Relaxed structures: Te2Se

Hydrostatic pressure was applied to Te2Se. The atoms and the lattice relaxed at each pressure.

Te2Se (P63mc), relaxed in BEEF-vdW (VASP):
{"group": "P6_3mc", "cell": {"a": 4.152, "c": 13.048}, "sites": [["Se", "2b", "1/3", "2/3", 0.2696], ["Te", "2a", 0, 0, 0.0007], ["Te", "2b", "1/3", "2/3", 0.6454]]}

Te2Se (P63mc), relaxed in LDA (Quantum ESPRESSO):
{"group": "P6_3mc", "cell": {"a": 4.036, "c": 11.97}, "sites": [["Se", "2b", "1/3", "2/3", 0.2818], ["Te", "2a", 0, 0, 0.4884], ["Te", "2b", "1/3", "2/3", 0.6455]]}

Te2Se (P63mc), relaxed in HSE06+D3(BJ) (our DFT code):
{"group": "P6_3mc", "cell": {"a": 3.983, "c": 12.17}, "sites": [["Se", "2b", "1/3", "2/3", 0.2784], ["Te", "2a", 0, 0, 0.4919], ["Te", "2b", "1/3", "2/3", 0.6454]]}

Te2Se (P63mc), at 1.5 GPa, relaxed in r2SCAN+D3(BJ) (our DFT code):
{"group": "P6_3mc", "cell": {"a": 4.033, "c": 12.345}, "sites": [["Se", "2b", "1/3", "2/3", 0.277], ["Te", "2a", 0, 0, 0.4933], ["Te", "2b", "1/3", "2/3", 0.6454]]}

Te2Se (P63mc), at 1.5 GPa, relaxed in rVV10 (VASP):
{"group": "P6_3mc", "cell": {"a": 4.145, "c": 12.234}, "sites": [["Se", "2b", "1/3", "2/3", 0.2819], ["Te", "2a", 0, 0, 0.4883], ["Te", "2b", "1/3", "2/3", 0.6455]]}

Te2Se (P63mc), at 1.5 GPa, relaxed in BEEF-vdW (VASP):
{"group": "P6_3mc", "cell": {"a": 4.106, "c": 12.545}, "sites": [["Se", "2b", "1/3", "2/3", 0.276], ["Te", "2a", 0, 0, 0.4943], ["Te", "2b", "1/3", "2/3", 0.6454]]}

Te2Se (P63mc), at 1.5 GPa, relaxed in HSE06+D3(BJ) (our DFT code):
{"group": "P6_3mc", "cell": {"a": 3.944, "c": 11.984}, "sites": [["Se", "2b", "1/3", "2/3", 0.2819], ["Te", "2a", 0, 0, 0.4886], ["Te", "2b", "1/3", "2/3", 0.6453]]}

Te2Se (P63mc), at 1.5 GPa, relaxed in LDA (SIESTA):
{"group": "P6_3mc", "cell": {"a": 4.038, "c": 11.904}, "sites": [["Se", "2b", "1/3", "2/3", 0.2862], ["Te", "2a", 0, 0, 0.4843], ["Te", "2b", "1/3", "2/3", 0.6452]]}

Te2Se (P63mc), at 3 GPa, relaxed in r2SCAN+D3(BJ) (our DFT code):
{"group": "P6_3mc", "cell": {"a": 3.997, "c": 12.148}, "sites": [["Se", "2b", "1/3", "2/3", 0.2802], ["Te", "2a", 0, 0, 0.4902], ["Te", "2b", "1/3", "2/3", 0.6453]]}

Te2Se (P63mc), at 3 GPa, relaxed in rVV10 (VASP):
{"group": "P6_3mc", "cell": {"a": 4.101, "c": 12.106}, "sites": [["Se", "2b", "1/3", "2/3", 0.2842], ["Te", "2a", 0, 0, 0.4861], ["Te", "2b", "1/3", "2/3", 0.6454]]}

Te2Se (P63mc), at 3 GPa, relaxed in BEEF-vdW (VASP):
{"group": "P6_3mc", "cell": {"a": 4.063, "c": 12.314}, "sites": [["Se", "2b", "1/3", "2/3", 0.2796], ["Te", "2a", 0, 0, 0.4908], ["Te", "2b", "1/3", "2/3", 0.6453]]}

Te2Se (P63mc), at 3 GPa, relaxed in HSE06+D3(BJ) (our DFT code):
{"group": "P6_3mc", "cell": {"a": 3.908, "c": 11.866}, "sites": [["Se", "2b", "1/3", "2/3", 0.2845], ["Te", "2a", 0, 0, 0.4861], ["Te", "2b", "1/3", "2/3", 0.6451]]}

Te2Se (P63mc), at 3 GPa, relaxed in LDA (SIESTA):
{"group": "P6_3mc", "cell": {"a": 3.999, "c": 11.846}, "sites": [["Se", "2b", "1/3", "2/3", 0.2878], ["Te", "2a", 0, 0, 0.4828], ["Te", "2b", "1/3", "2/3", 0.6451]]}

Te2Se (P63mc), at 6 GPa, relaxed in r2SCAN+D3(BJ) (our DFT code):
{"group": "P6_3mc", "cell": {"a": 3.928, "c": 11.93}, "sites": [["Se", "2b", "1/3", "2/3", 0.2845], ["Te", "2a", 0, 0, 0.4861], ["Te", "2b", "1/3", "2/3", 0.6452]]}

Te2Se (P63mc), at 6 GPa, relaxed in rVV10 (VASP):
{"group": "P6_3mc", "cell": {"a": 4.021, "c": 11.963}, "sites": [["Se", "2b", "1/3", "2/3", 0.2875], ["Te", "2a", 0, 0, 0.4829], ["Te", "2b", "1/3", "2/3", 0.6453]]}

Te2Se (P63mc), at 6 GPa, relaxed in BEEF-vdW (VASP):
{"group": "P6_3mc", "cell": {"a": 3.984, "c": 12.07}, "sites": [["Se", "2b", "1/3", "2/3", 0.2841], ["Te", "2a", 0, 0, 0.4864], ["Te", "2b", "1/3", "2/3", 0.6452]]}

Te2Se (P63mc), at 6 GPa, relaxed in LDA (Quantum ESPRESSO):
{"group": "P6_3mc", "cell": {"a": 3.882, "c": 11.678}, "sites": [["Se", "2b", "1/3", "2/3", 0.2898], ["Te", "2a", 0, 0, 0.4808], ["Te", "2b", "1/3", "2/3", 0.6451]]}

Te2Se (P63mc), at 6 GPa, relaxed in HSE06+D3(BJ) (our DFT code):
{"group": "P6_3mc", "cell": {"a": 3.844, "c": 11.727}, "sites": [["Se", "2b", "1/3", "2/3", 0.2878], ["Te", "2a", 0, 0, 0.4828], ["Te", "2b", "1/3", "2/3", 0.645]]}
